Relaxed structures: ScCu4Sn

In ScCu4Sn, every Cu atom was replaced by Li, Ag or Au. Each began in the structure of ScCu4Sn, and the atoms and the lattice relaxed within its symmetry.

ScCu4Sn (F-43m), relaxed in r2SCAN (VASP):
{"group": "F-43m", "cell": {"a": 7.051}, "sites": [["Cu", "16e", 0.1255, 0.1255, 0.6255], ["Sc", "4a", 0, 0, 0], ["Sn", "4c", 0.25, 0.25, 0.25]]}

ScCu4Sn (F-43m), relaxed in PBEsol (VASP):
{"group": "F-43m", "cell": {"a": 7.012}, "sites": [["Cu", "16e", 0.1255, 0.1255, 0.6255], ["Sc", "4a", 0, 0, 0], ["Sn", "4c", 0.25, 0.25, 0.25]]}

ScCu4Sn (F-43m), relaxed in r2SCAN-L (VASP):
{"group": "F-43m", "cell": {"a": 7.082}, "sites": [["Cu", "16e", 0.1256, 0.1256, 0.6256], ["Sc", "4a", 0, 0, 0], ["Sn", "4c", 0.25, 0.25, 0.25]]}

ScLi4Sn (F-43m), relaxed in PBEsol (VASP):
{"group": "F-43m", "cell": {"a": 7.49}, "sites": [["Li", "16e", 0.1246, 0.1246, 0.6246], ["Sc", "4a", 0, 0, 0], ["Sn", "4c", 0.25, 0.25, 0.25]]}

ScLi4Sn (F-43m), relaxed in r2SCAN-L (VASP):
{"group": "F-43m", "cell": {"a": 7.527}, "sites": [["Li", "16e", 0.1251, 0.1251, 0.6251], ["Sc", "4a", 0, 0, 0], ["Sn", "4c", 0.25, 0.25, 0.25]]}

ScAg4Sn (F-43m), unstable to distortion according to a learned potential, relaxed in PBEsol (VASP):
{"group": "F-43m", "cell": {"a": 7.694}, "sites": [["Ag", "16e", 0.1254, 0.1254, 0.6254], ["Sc", "4a", 0, 0, 0], ["Sn", "4c", 0.25, 0.25, 0.25]]}

ScAg4Sn (F-43m), unstable to distortion according to a learned potential, relaxed in r2SCAN-L (VASP):
{"group": "F-43m", "cell": {"a": 7.824}, "sites": [["Ag", "16e", 0.1255, 0.1255, 0.6255], ["Sc", "4a", 0, 0, 0], ["Sn", "4c", 0.25, 0.25, 0.25]]}

ScAu4Sn (F-43m), unstable to distortion according to a learned potential, relaxed in PBEsol (VASP):
{"group": "F-43m", "cell": {"a": 7.747}, "sites": [["Au", "16e", 0.1253, 0.1253, 0.6253], ["Sc", "4a", 0, 0, 0], ["Sn", "4c", 0.25, 0.25, 0.25]]}

ScAu4Sn (F-43m), unstable to distortion according to a learned potential, relaxed in r2SCAN-L (VASP):
{"group": "F-43m", "cell": {"a": 7.877}, "sites": [["Au", "16e", 0.1254, 0.1254, 0.6254], ["Sc", "4a", 0, 0, 0], ["Sn", "4c", 0.25, 0.25, 0.25]]}

ScAu4Sn (F-43m), held on the lattice of ScCu4Sn, relaxed in r2SCAN (VASP):
{"group": "F-43m", "cell": {"a": 7.052}, "sites": [["Au", "16e", 0.1252, 0.1252, 0.6252], ["Sc", "4a", 0, 0, 0], ["Sn", "4c", 0.25, 0.25, 0.25]]}

ScAu4Sn (F-43m), held on the lattice of ScCu4Sn, relaxed in PBEsol (VASP):
{"group": "F-43m", "cell": {"a": 7.012}, "sites": [["Au", "16e", 0.1252, 0.1252, 0.6252], ["Sc", "4a", 0, 0, 0], ["Sn", "4c", 0.25, 0.25, 0.25]]}

ScAu4Sn (F-43m), held on the lattice of ScCu4Sn, relaxed in r2SCAN-L (VASP):
{"group": "F-43m", "cell": {"a": 7.082}, "sites": [["Au", "16e", 0.1252, 0.1252, 0.6252], ["Sc", "4a", 0, 0, 0], ["Sn", "4c", 0.25, 0.25, 0.25]]}
